Relaxed structures: CdZnO2

Films of CdZnO2 with (010) faces were cut to different thicknesses. Each has the bulk's composition, and bare surfaces. Indices refer to the conventional cell of the ordered crystal (Cm). The in-plane lattice was held at the bulk's, and all atoms relaxed.

CdZnO2 (Cm), relaxed in r2SCAN (VASP):
{"group": "Cm", "cell": {"a": 12.405, "b": 3.406, "c": 6.002, "beta": 117.97}, "sites": [["Cd", "2a", 0.2594, 0.5, 0.4311], ["Cd", "2a", 0.4928, 0.5, 0.3248], ["O", "2a", 0.0589, 0, 0.7389], ["O", "2a", 0.0613, 0.5, 0.2055], ["O", "2a", 0.2919, 0.5, 0.0997], ["O", "2a", 0.3247, 0, 0.6895], ["Zn", "2a", 0.0074, 0.5, 0.8439], ["Zn", "2a", 0.2431, 0, 0.9061]]}

CdZnO2 (Cm), relaxed in PBEsol (Quantum ESPRESSO):
{"group": "Cm", "cell": {"a": 12.353, "b": 3.387, "c": 5.976, "beta": 117.83}, "sites": [["Cd", "2a", 0.2585, 0.5, 0.4289], ["Cd", "2a", 0.4928, 0.5, 0.3276], ["O", "2a", 0.0597, 0, 0.7405], ["O", "2a", 0.0607, 0.5, 0.206], ["O", "2a", 0.2926, 0.5, 0.1], ["O", "2a", 0.3244, 0, 0.687], ["Zn", "2a", 0.007, 0.5, 0.8439], ["Zn", "2a", 0.2436, 0, 0.9055]]}

The (010) surface of CdZnO2 (Cm), 5.1 Å film, relaxed in r2SCAN (VASP):
24
Lattice="10.959 0.011 0 -0.1085 6.0003 0 0 0 16.3944" pbc="T T F"
O 10.301 1.097 6.394
O 7.552 4.827 6.512
O 1.846 5.082 6.472
Cd 8.215 0.885 6.578
O 4.737 0.997 6.588
Cd 5.46 5.029 6.571
Zn 2.895 0.685 6.769
Zn 0.018 5.426 6.751
O 2.081 1.753 8.197
Zn 5.387 1.962 8.197
O 7.394 2.142 8.197
Cd 10.847 2.225 8.197
O 4.705 3.789 8.197
Cd 2.523 3.882 8.197
Zn 8.139 4.014 8.197
O 10.172 4.319 8.197
Zn 2.895 0.685 9.626
Zn 0.018 5.426 9.644
Cd 8.215 0.885 9.816
O 4.737 0.997 9.806
Cd 5.46 5.029 9.824
O 7.552 4.827 9.883
O 1.846 5.082 9.922
O 10.301 1.097 10

The (010) surface of CdZnO2 (Cm), 5.1 Å film, relaxed in PBEsol (Quantum ESPRESSO):
24
Lattice="10.9282 0.0001 0 -0.1141 5.9741 0 0 0 16.3944" pbc="T T F"
O 10.277 1.1 6.391
O 7.519 4.767 6.504
O 1.83 5.04 6.47
Cd 8.216 0.829 6.611
O 4.709 1.012 6.582
Cd 5.451 5.05 6.599
Zn 2.884 0.66 6.783
Zn 0.022 5.425 6.772
O 2.06 1.743 8.197
Zn 5.368 1.96 8.197
O 7.369 2.099 8.197
Cd 10.81 2.219 8.197
O 4.686 3.784 8.197
Cd 2.515 3.859 8.197
Zn 8.102 3.968 8.197
O 10.123 4.295 8.197
Zn 2.884 0.66 9.611
Zn 0.022 5.425 9.622
Cd 8.216 0.829 9.784
O 4.709 1.012 9.812
Cd 5.451 5.05 9.795
O 7.519 4.767 9.891
O 1.83 5.04 9.925
O 10.277 1.1 10.003

The (010) surface of CdZnO2 (Cm), 6.8 Å film, relaxed in r2SCAN (VASP):
32
Lattice="10.959 0.011 0 -0.1085 6.0003 0 0 0 18.0917" pbc="T T F"
O 10.339 0.993 6.279
O 7.54 4.816 6.378
Cd 8.247 0.86 6.5
O 1.873 5.121 6.556
Cd 5.475 5.116 6.632
O 4.696 1.044 6.708
Zn 0.015 5.34 6.792
Zn 2.872 0.72 6.988
Cd 10.87 2.116 8.047
Zn 8.149 3.973 8.012
O 7.421 2.114 8.079
O 10.174 4.195 8.148
Zn 5.423 2.063 8.196
Cd 2.578 3.924 8.21
O 4.755 3.891 8.268
O 2.088 1.812 8.377
O 7.513 4.817 9.715
O 10.289 0.897 9.824
Cd 8.112 0.929 9.882
O 4.748 1.189 9.944
Zn 10.849 5.068 9.895
O 1.887 5.109 10.012
Cd 5.337 5.11 10.045
Zn 2.724 0.967 10.08
Zn 8.297 3.725 11.104
Zn 5.549 2.345 11.3
O 10.121 4.05 11.384
Cd 0.05 2.11 11.46
O 7.407 2.127 11.536
Cd 2.713 3.855 11.592
O 2.115 1.811 11.713
O 4.806 3.987 11.813

The (010) surface of CdZnO2 (Cm), 6.8 Å film, relaxed in PBEsol (Quantum ESPRESSO):
32
Lattice="10.9282 0.0001 0 -0.1141 5.9741 0 0 0 18.0917" pbc="T T F"
O 10.317 0.988 6.277
O 7.523 4.771 6.387
O 1.848 5.083 6.542
Cd 8.247 0.826 6.561
O 4.67 1.051 6.689
Cd 5.489 5.136 6.675
Zn 0.003 5.325 6.819
Zn 2.862 0.692 6.987
Cd 10.846 2.098 8.047
Zn 8.121 3.935 8.027
O 7.382 2.086 8.096
Zn 5.388 2.052 8.188
Cd 2.566 3.905 8.192
O 10.133 4.16 8.159
O 4.733 3.883 8.27
O 2.082 1.801 8.367
O 7.489 4.788 9.725
O 10.254 0.896 9.822
Cd 8.087 0.918 9.9
O 4.726 1.173 9.932
Zn 10.795 5.04 9.903
O 1.861 5.073 9.996
Cd 5.324 5.085 10.045
Zn 2.713 0.948 10.065
Zn 8.269 3.679 11.104
Zn 5.525 2.338 11.273
Cd 0.082 2.149 11.417
O 10.077 4.038 11.403
O 7.37 2.096 11.549
Cd 2.726 3.813 11.531
O 2.116 1.784 11.705
O 4.796 3.975 11.814

The (010) surface of CdZnO2 (Cm), 8.5 Å film, relaxed in r2SCAN (VASP):
40
Lattice="10.959 0.011 0 -0.1085 6.0003 0 0 0 19.7889" pbc="T T F"
O 10.336 1.034 6.33
O 7.61 4.853 6.504
O 1.829 5.109 6.462
Cd 5.522 5.061 6.547
Cd 8.247 0.923 6.559
O 4.728 0.986 6.635
Zn 2.889 0.682 6.847
Zn -0.007 5.363 6.814
Cd 10.898 2.144 8.104
O 7.39 2.166 8.128
O 4.738 3.823 8.139
Cd 2.559 3.925 8.124
O 2.129 1.793 8.245
Zn 5.384 1.987 8.186
Zn 8.163 4.015 8.17
O 10.187 4.228 8.215
Zn 2.765 0.921 9.894
Cd 8.081 1.024 9.894
O 10.275 0.996 9.894
O 4.796 1.071 9.894
O 7.593 4.846 9.894
Cd 5.38 4.959 9.894
O 1.862 5.096 9.894
Zn 10.817 5.147 9.894
O 2.129 1.793 11.544
Zn 5.384 1.987 11.603
Zn 8.163 4.015 11.619
O 10.187 4.228 11.573
Cd 10.898 2.144 11.685
O 7.39 2.166 11.661
O 4.738 3.823 11.65
Cd 2.559 3.925 11.665
Zn 2.889 0.682 12.942
Zn -0.007 5.363 12.975
Cd 8.247 0.923 13.23
O 4.728 0.986 13.154
Cd 5.522 5.061 13.242
O 7.61 4.853 13.285
O 1.829 5.109 13.327
O 10.336 1.034 13.458

The (010) surface of CdZnO2 (Cm), 8.5 Å film, relaxed in PBEsol (Quantum ESPRESSO):
40
Lattice="10.9282 0.0001 0 -0.1141 5.9741 0 0 0 19.7889" pbc="T T F"
O 10.324 1.027 6.333
O 7.592 4.806 6.504
O 1.811 5.061 6.46
Cd 8.258 0.885 6.615
O 4.691 1.002 6.632
Cd 5.531 5.099 6.598
Zn -0.01 5.343 6.838
Zn 2.87 0.651 6.864
O 7.361 2.138 8.135
Cd 10.867 2.124 8.115
O 4.721 3.818 8.14
Cd 2.553 3.902 8.126
O 2.115 1.783 8.248
Zn 5.361 1.983 8.185
Zn 8.129 3.982 8.179
O 10.144 4.191 8.224
Zn 2.755 0.915 9.894
Cd 8.052 1.005 9.894
O 10.236 0.978 9.894
O 4.775 1.072 9.894
O 7.551 4.813 9.894
Cd 5.346 4.945 9.894
O 1.853 5.063 9.894
Zn 10.786 5.109 9.894
O 2.115 1.783 11.54
Zn 5.361 1.983 11.604
O 4.721 3.818 11.649
Zn 8.129 3.982 11.61
O 10.144 4.191 11.565
O 7.361 2.138 11.654
Cd 10.867 2.124 11.673
Cd 2.553 3.902 11.663
Zn 2.87 0.651 12.925
Zn -0.01 5.343 12.951
Cd 8.258 0.885 13.174
O 4.691 1.002 13.157
Cd 5.531 5.099 13.19
O 7.592 4.806 13.285
O 1.811 5.061 13.329
O 10.324 1.027 13.456
